Monoclinic CoCu3Sn6 from first principles

The starting structure is a calculated one from the Alexandria database (agm003579887).

The geometry is from r2SCAN (our DFT code, 500 eV cutoff) under symmetry constraints. Single-point runs followed with the hybrid HSE06 (our DFT code). Values from PBEsol (our DFT code) follow a separate relaxation.

Computing times, on virtual CPUs of a shared AMD EPYC server
Method | k-points | One run
r2SCAN (our DFT code) | 5×5×3 | 1.8 min on 2 CPUs
r2SCAN (VASP) | 5×5×3 | not given
PBEsol (our DFT code) | 5×5×3 | 2.1 min on 1 CPU
r2SCAN+rVV10 (our DFT code) | 5×5×3 | 2.3 min on 6 CPUs
HSE06 (our DFT code) | 5×5×3 | 3.4 min on 12 CPUs
One run is the wall time to compute the 20-atom cell from scratch, at fixed geometry with those k-points, plus any analysis of its bands, orbitals and charges, which differs between methods.

The properties listed below are for a state with no moment on Co. HSE06 tends to make a metal's bands too wide and its moments too large, so a GGA is often nearer to measurement. The density of states is a broadened average over interpolated bands, and can be 20% or more from the value at the Fermi level itself.

The crystal is monoclinic (P21/c). Its primitive cell in POSCAR format:
CoCu3Sn6
1.0
6.8454 0 0.0815
0 6.3222 0
-6.402 0 9.1244
Co Cu Sn
2 6 12
Direct
0 0.5 0.5
0 0 0
0.5 0.5 0
0.5 0 0.5
0.1863 0.6932 0.2047
0.8137 0.3068 0.7953
0.8137 0.1932 0.2953
0.1863 0.8068 0.7047
0.0926 0.6548 0.9254
0.9074 0.3452 0.0746
0.9074 0.1548 0.5746
0.0926 0.8452 0.4254
0.2508 0.1251 0.9056
0.7492 0.8749 0.0944
0.7492 0.6251 0.5944
0.2508 0.3749 0.4056
0.4035 0.0537 0.2359
0.5965 0.9463 0.7641
0.5965 0.5537 0.2641
0.4035 0.4463 0.7359

At 0 K, PBEsol finds a vibration that is very soft or unstable. In r2SCAN it is unstable against its elements.

Property | r2SCAN | HSE06 | PBEsol
Formation energy (eV/atom) | 0.129 | n/a | −0.004
Volume per atom (Å³) | 19.91 | n/a | 19.47
Bulk modulus (GPa) | n/a | n/a | 82
Density of states within 0.4 eV of E_F (states/eV per atom) | 0.44 | 0.36 | 0.47

It has no band gap in r2SCAN, and the states at the Fermi level are mainly Sn p and Co d. It has none in HSE06 either.